Ga3SbPAs (Pm)

Ga3SbPAs was derived from Ga3P2As (P-4m2; itself made from GaP by substitution) by making a 2 + 2 superlattice of P and Sb (100) planes ({110} on the underlying cubic axes).

We optimised the atoms and lattice with plane-wave PBEsol in VASP, keeping the symmetry. We then ran r2SCAN (GPAW) on the result. For comparison we relaxed it with the machine-learned potential PET-OMat-S.

Computing times, on virtual CPUs of a shared server
Method | k-points | One run
PBEsol (VASP) | 5×3×1 | not given
r2SCAN (GPAW) | 5×3×1 | 21 min on 8 CPUs
PET-OMat-S | n/a | under 1 s on 1 CPU
One run is the wall time to compute the 24-atom cell from scratch, at fixed geometry with those k-points, plus any analysis of its bands, orbitals and charges, which differs between methods.

The formation energy's elemental references include orthorhombic P.

The crystal is monoclinic (Pm). Its primitive cell in POSCAR format:
Ga3SbPAs
1.0
-4.0651 0 0
0 0.0039 -8.1318
0 -17.0794 0.0084
Sb P Ga As
4 4 12 4
Direct
0 0.7613 0.9196
0.5 0.4882 0.081
0 0.7518 0.2492
0.5 0.4971 0.7514
0 0.2302 0.9131
0.5 0.0193 0.0874
0 0.2448 0.2559
0.5 0.0056 0.7446
0 0.0028 0.6678
0 0.4987 0.6585
0.5 0.7755 0.8267
0.5 0.2264 0.8363
0 0.0219 0.0108
0 0.4727 0.9877
0.5 0.7688 0.1561
0.5 0.2395 0.1793
0 0.0123 0.3381
0 0.484 0.3357
0.5 0.7519 0.4989
0.5 0.2478 0.5014
0.5 0.0033 0.4185
0.5 0.4958 0.4185
0 0.7542 0.5817
0 0.2462 0.5817

Property | PBEsol | PET-OMat-S | r2SCAN
Band gap (eV) | 0.12 | n/a | 0.61
Formation energy (eV/atom) | −0.237 | −0.262 | n/a
Volume per atom (Å³) | 23.52 | 24.68 | n/a
Bulk modulus (GPa) | n/a | 56 | n/a

The PBEsol gap is so narrow that the bands may be crossed or inverted.

At 0 K, PET-OMat-S finds no imaginary vibration in a supercell of 48 atoms.